Relaxed structures: Li2CaBr4

Films of Li2CaBr4 were cut with (010) or (110) faces. Each has the bulk's composition, and bare surfaces. Indices refer to the conventional cell of the ordered crystal (C2/m). The in-plane lattice was held at the bulk's, and all atoms relaxed.

Li2CaBr4 (C2/m), relaxed in HSE06:
{"group": "C2/m", "cell": {"a": 13.928, "b": 4.311, "c": 7.087, "beta": 103.81}, "sites": [["Br", "4i", 0.1135, 0.5, 0.8871], ["Br", "4i", 0.1365, 0, 0.3888], ["Ca", "2a", 0, 0, 0], ["Li", "4i", 0.1749, 0.5, 0.5846]]}

Li2CaBr4 (C2/m), relaxed in PBEsol:
{"group": "C2/m", "cell": {"a": 13.601, "b": 4.256, "c": 6.958, "beta": 105.15}, "sites": [["Br", "4i", 0.122, 0.5, 0.911], ["Br", "4i", 0.1308, 0, 0.4024], ["Ca", "2a", 0, 0, 0], ["Li", "4i", 0.1805, 0.5, 0.6015]]}

Li2CaBr4 (C2/m), relaxed in r2SCAN:
{"group": "C2/m", "cell": {"a": 13.709, "b": 4.291, "c": 7.06, "beta": 104.31}, "sites": [["Br", "4i", 0.1196, 0.5, 0.9004], ["Br", "4i", 0.1321, 0, 0.3957], ["Ca", "2a", 0, 0, 0], ["Li", "4i", 0.1772, 0.5, 0.5927]]}

The (010) surface of Li2CaBr4 (C2/m), 8.5 Å film, relaxed in HSE06:
28
Lattice="14.058 -0.0767 0 -1.8526 6.838 0 0 0 19.3838" pbc="T T F"
Br 1.343 1.552 6.127
Br 10.862 5.21 6.127
Br 8.292 1.755 6.482
Br 3.914 5.007 6.482
Li 10.472 2.979 6.762
Li 1.733 3.782 6.762
Ca 6.103 3.381 7.158
Ca 0 0 8.012
Br 11.587 1.578 8.501
Br 0.618 5.184 8.501
Li 9.185 0.657 8.641
Li 3.02 6.104 8.641
Br 4.986 1.741 9.069
Br 7.219 5.021 9.069
Br 1.116 1.64 10.315
Br 11.089 5.121 10.315
Li 10.975 2.647 10.742
Li 1.23 4.114 10.742
Br 8.573 1.726 10.883
Br 3.632 5.035 10.883
Ca 6.103 3.381 11.371
Ca 0 0 12.226
Li 9.688 0.325 12.622
Li 2.517 6.436 12.622
Br 11.869 1.549 12.902
Br 0.336 5.212 12.902
Br 4.759 1.829 13.257
Br 7.446 4.932 13.257

The (010) surface of Li2CaBr4 (C2/m), 8.5 Å film, relaxed in PBEsol:
28
Lattice="13.5632 0.0035 0 -1.748 6.7349 0 0 0 19.3838" pbc="T T F"
Br 1.484 1.413 6.208
Br 10.332 5.325 6.208
Br 8.016 1.692 6.443
Br 3.799 5.046 6.443
Li 10.087 3.055 6.786
Li 1.728 3.683 6.786
Ca 5.908 3.369 7.144
Ca 0 0 8.068
Br 11.247 1.745 8.55
Br 0.568 4.994 8.55
Li 8.928 0.646 8.593
Li 2.887 6.093 8.593
Br 4.724 1.819 9.048
Br 7.092 4.919 9.048
Br 1.184 1.55 10.335
Br 10.631 5.188 10.335
Br 8.224 1.628 10.834
Li 10.543 2.727 10.79
Li 1.272 4.011 10.79
Br 3.591 5.11 10.834
Ca 5.908 3.369 11.316
Ca 0 0 12.24
Li 9.383 0.317 12.598
Li 2.432 6.421 12.598
Br 11.455 1.681 12.941
Br 0.36 5.058 12.941
Br 4.424 1.956 13.176
Br 7.391 4.782 13.176

The (010) surface of Li2CaBr4 (C2/m), 8.5 Å film, relaxed in r2SCAN:
28
Lattice="13.7823 -0.1052 0 -1.8303 6.8197 0 0 0 19.3838" pbc="T T F"
Br 1.459 1.461 6.198
Br 10.493 5.253 6.198
Br 8.124 1.661 6.453
Br 3.828 5.054 6.453
Li 10.251 2.971 6.758
Li 1.701 3.743 6.758
Ca 5.976 3.357 7.095
Ca 0 0 8.078
Br 11.415 1.647 8.531
Br 0.537 5.068 8.531
Li 9.052 0.592 8.609
Li 2.9 6.122 8.609
Br 4.798 1.778 9.017
Br 7.154 4.936 9.017
Br 1.178 1.579 10.367
Br 10.774 5.136 10.367
Li 10.706 2.66 10.775
Li 1.246 4.055 10.775
Br 8.343 1.605 10.853
Br 3.609 5.109 10.853
Ca 5.976 3.357 11.306
Ca 0 0 12.289
Li 9.508 0.281 12.626
Li 2.444 6.433 12.626
Br 11.634 1.591 12.931
Br 0.318 5.123 12.931
Br 4.517 1.896 13.186
Br 7.435 4.819 13.186

The (110) surface of Li2CaBr4 (C2/m), 8.1 Å film, relaxed in HSE06:
14
Lattice="7.0842 0.07 0 -1.7375 7.0923 0 0 0 20.1094" pbc="T T F"
Br 6.028 0.695 6.295
Li 3.972 1.612 7.08
Br 3.232 3.948 7.358
Ca 5.171 5.928 8.125
Br 2.294 0.381 8.576
Li 1.92 2.906 9.212
Br -0.48 3.666 9.436
Br 4.05 6.532 10.673
Li 3.387 0.2 10.898
Br 3.014 2.725 11.533
Ca 5.483 4.34 11.984
Br 0.338 6.251 12.752
Li 1.336 1.494 13.029
Br 6.364 2.481 13.815

The (110) surface of Li2CaBr4 (C2/m), 8.1 Å film, relaxed in PBEsol:
14
Lattice="6.958 -0.0016 0 -1.7755 6.9012 0 0 0 20.1094" pbc="T T F"
Br 6.09 0.757 6.376
Li 4.033 1.628 7.215
Br 3.052 3.885 7.351
Ca 5.052 5.727 8.154
Br 2.38 0.273 8.613
Li 1.769 2.751 9.16
Br -0.648 3.437 9.41
Br 4.056 6.427 10.699
Li 3.415 0.212 10.95
Br 2.804 2.69 11.496
Ca 5.314 4.136 11.955
Br 0.356 5.979 12.758
Li 1.15 1.335 12.895
Br 6.051 2.205 13.733

The (110) surface of Li2CaBr4 (C2/m), 8.1 Å film, relaxed in r2SCAN:
14
Lattice="7.0608 0.0539 0 -1.7467 6.9667 0 0 0 20.1094" pbc="T T F"
Br 6.101 0.776 6.331
Li 3.994 1.613 7.097
Br 3.153 3.931 7.354
Ca 5.165 5.819 8.127
Br 2.356 0.314 8.582
Li 1.857 2.828 9.19
Br -0.562 3.511 9.434
Br 4.099 6.494 10.675
Li 3.427 0.21 10.919
Br 2.927 2.724 11.527
Ca 5.433 4.24 11.982
Br 0.384 6.074 12.755
Li 1.29 1.425 13.012
Br 6.243 2.316 13.779
